Computed properties of Fe3Ir (Immm)

The starting structure is a calculated one from the Alexandria database (agm003186055).

Structure relaxed by r2SCAN in the program VASP. Also run on that structure: TM (VASP). Relaxed separately: PBEsol (VASP) and the machine-learned potential MACE-MPA-0.

Computing times, on virtual CPUs of a shared Intel Xeon server
Method | k-points | One run
r2SCAN (VASP) | 14×14×14 | not given
r2SCAN (GPAW) | 14×14×14 | 23 min on 8 CPUs
PBEsol (VASP) | 14×14×14 | not given
TM (VASP) | 14×14×14 | not given
RPA@PBEsol (VASP) | n/a | not given
MACE-MPA-0 | n/a | under 1 s on 1 CPU
One run is the wall time to compute the 4-atom cell from scratch, at fixed geometry with those k-points, plus any analysis of its bands, orbitals and charges, which differs between methods. The RPA's time for a cell covers about twenty starts of its program, on the primitive cell and several k-meshes, which count as one run.

r2SCAN tends to overstate a metal's moments. The Fermi velocity is from interpolated bands, which at times puts it 10 to 20% too low. TM is Tao and Mo's meta-GGA, which comes from an expansion of the density matrix. The density of states is a broadened average over interpolated bands, and can be 20% or more from the value at the Fermi level itself. Bulk Fe3Ir was computed with parallel spins. At its relaxed geometry under PBEsol, the lower of two antiparallel starts ends about 55 meV per magnetic atom higher, and no other order was tried.

Property | Method and value
Formation energy (eV/atom) | r2SCAN gives −0.160, PBEsol gives 0.000, MACE-MPA-0 gives −0.018
Spin moment per atom (μB) | r2SCAN gives 2.37, PBEsol gives 2.07, TM gives 2.25
Volume per atom (Å³) | r2SCAN gives 12.70, PBEsol gives 12.10, MACE-MPA-0 gives 12.82
Bulk modulus (GPa) | MACE-MPA-0 gives 198
Density of states at E_F (states/eV per atom) | r2SCAN gives 0.40, PBEsol gives 0.95, TM gives 0.65
Mean Fermi velocity (10⁵ m/s) | r2SCAN gives 5.0, PBEsol gives 3.2, TM gives 3.8

It has no band gap in r2SCAN, and the states at the Fermi level are mainly Fe d and Ir d.

At 0 K, MACE-MPA-0 finds no imaginary vibration in a supercell of 64 atoms. The RPA's numerical error is about 5 meV per atom in a crystal with a clear gap and 15 in one without (40 in a magnetic metal), or at times three times that, so it doesn't resolve smaller differences. Its formation energies count from magnetic elements whose own energies can be 0.1 to 0.2 eV per atom off. In RPA@PBEsol (VASP), at the r2SCAN geometry and so with some strain energy, this crystal's formation energy from the elements is −0.135 eV/atom.

data_Fe3Ir
_symmetry_space_group_name_H-M 'Immm'
_symmetry_Int_Tables_number 71
_cell_length_a 2.919
_cell_length_b 4.173
_cell_length_c 8.338
_cell_angle_alpha 90
_cell_angle_beta 90
_cell_angle_gamma 90
loop_
_atom_site_label
_atom_site_fract_x
_atom_site_fract_y
_atom_site_fract_z
Fe1 0 0 0
Fe2 0.5 0 0.2463
Ir1 0 0 0.5